Relaxed structures: Ti2PdNiSi4

Shear strain was applied to Ti2PdNiSi4 between [010] and [001]. The strain is the decrease of the right angle between them, in hundredths of a radian. Indices refer to the conventional cell of the ordered crystal (Pm). Only the atoms relaxed in the strained cells.

Ti2PdNiSi4 (Pm), +2.25% shear strain between [010] and [001], relaxed in PBEsol (VASP):
8
Lattice="-0.0015 -0.1326 5.1134 3.693 0.0415 0 0.0673 5.9832 -0.0007" pbc="T T T"
Si 0.053 4.418 0.987
Ni 1.928 5.965 0.971
Ti 1.881 2.759 1.434
Si 0.029 0.971 2.003
Si 1.889 4.861 2.956
Ti 3.715 3.128 3.689
Pd 3.688 -0.045 4.204
Si 1.852 1.512 4.206

Ti2PdNiSi4 (Pm), +4.5% shear strain between [010] and [001], relaxed in PBEsol (VASP):
8
Lattice="-0.003 -0.1326 5.1134 3.693 0.0831 0 0.1346 5.9832 -0.0007" pbc="T T T"
Si 0.104 4.415 0.988
Ni 2.01 5.993 0.97
Ti 1.916 2.775 1.431
Si 0.058 0.971 2.011
Si 1.93 4.882 2.948
Ti 3.737 3.172 3.691
Pd 3.684 -0.005 4.208
Si 1.858 1.532 4.204

Ti2PdNiSi4 (Pm), +6.75% shear strain between [010] and [001], relaxed in PBEsol (VASP):
8
Lattice="-0.0045 -0.1326 5.1134 3.693 0.1246 0 0.202 5.9832 -0.0007" pbc="T T T"
Ni 1.891 0.042 0.97
Si 0.154 4.41 0.99
Ti 1.951 2.787 1.425
Si 0.088 0.973 2.024
Si 1.97 4.901 2.934
Ti 3.758 3.218 3.695
Pd 3.683 0.035 4.216
Si 1.866 1.552 4.199
